Relaxed structures: HfZrO4

A uniaxial stress strained HfZrO4 along [001]. Positive strain is tensile. Indices refer to the conventional cell of the ordered crystal (Pc). The atoms and the rest of the lattice relaxed, so that the only stress is the imposed one.

HfZrO4 (Pc), -0.8% uniaxial strain along [001], relaxed in PBEsol (Quantum ESPRESSO):
{"group": "Pc", "cell": {"a": 5.064, "b": 5.048, "c": 5.198, "beta": 90.17}, "sites": [["Hf", "2a", 0.2422, 0.2681, 0.9667], ["O", "2a", 0.3803, 0.0689, 0.6357], ["O", "2a", 0.4885, 0.4608, 0.264], ["O", "2a", 0.8821, 0.0729, 0.8703], ["O", "2a", 0.9912, 0.4611, 0.2333], ["Zr", "2a", 0.7418, 0.2664, 0.53]]}

HfZrO4 (Pc), -1.6% uniaxial strain along [001], relaxed in PBEsol (Quantum ESPRESSO):
{"group": "Pc", "cell": {"a": 5.073, "b": 5.061, "c": 5.156, "beta": 90.17}, "sites": [["Hf", "2a", 0.2422, 0.268, 0.9671], ["O", "2a", 0.3809, 0.069, 0.6355], ["O", "2a", 0.4879, 0.4609, 0.263], ["O", "2a", 0.8826, 0.0732, 0.8705], ["O", "2a", 0.9907, 0.4611, 0.2344], ["Zr", "2a", 0.7418, 0.2662, 0.5296]]}

HfZrO4 (Pc), -2.4% uniaxial strain along [001], relaxed in PBEsol (Quantum ESPRESSO):
{"group": "Pc", "cell": {"a": 5.081, "b": 5.075, "c": 5.114, "beta": 90.18}, "sites": [["Hf", "2a", 0.2421, 0.2678, 0.9676], ["O", "2a", 0.3815, 0.0692, 0.6351], ["O", "2a", 0.4874, 0.4612, 0.2622], ["O", "2a", 0.8831, 0.0735, 0.8708], ["O", "2a", 0.9901, 0.4612, 0.2352], ["Zr", "2a", 0.7418, 0.2659, 0.5291]]}

HfZrO4 (Pc), -2.4% uniaxial strain along [001], other dimensions held, relaxed in PBEsol (Quantum ESPRESSO):
{"group": "Pc", "cell": {"a": 5.056, "b": 5.035, "c": 5.114, "beta": 90.16}, "sites": [["Hf", "2a", 0.2432, 0.2685, 0.9671], ["O", "2a", 0.3787, 0.0716, 0.6328], ["O", "2a", 0.4891, 0.4593, 0.2609], ["O", "2a", 0.8803, 0.0759, 0.8728], ["O", "2a", 0.9918, 0.4592, 0.2367], ["Zr", "2a", 0.743, 0.2667, 0.5297]]}
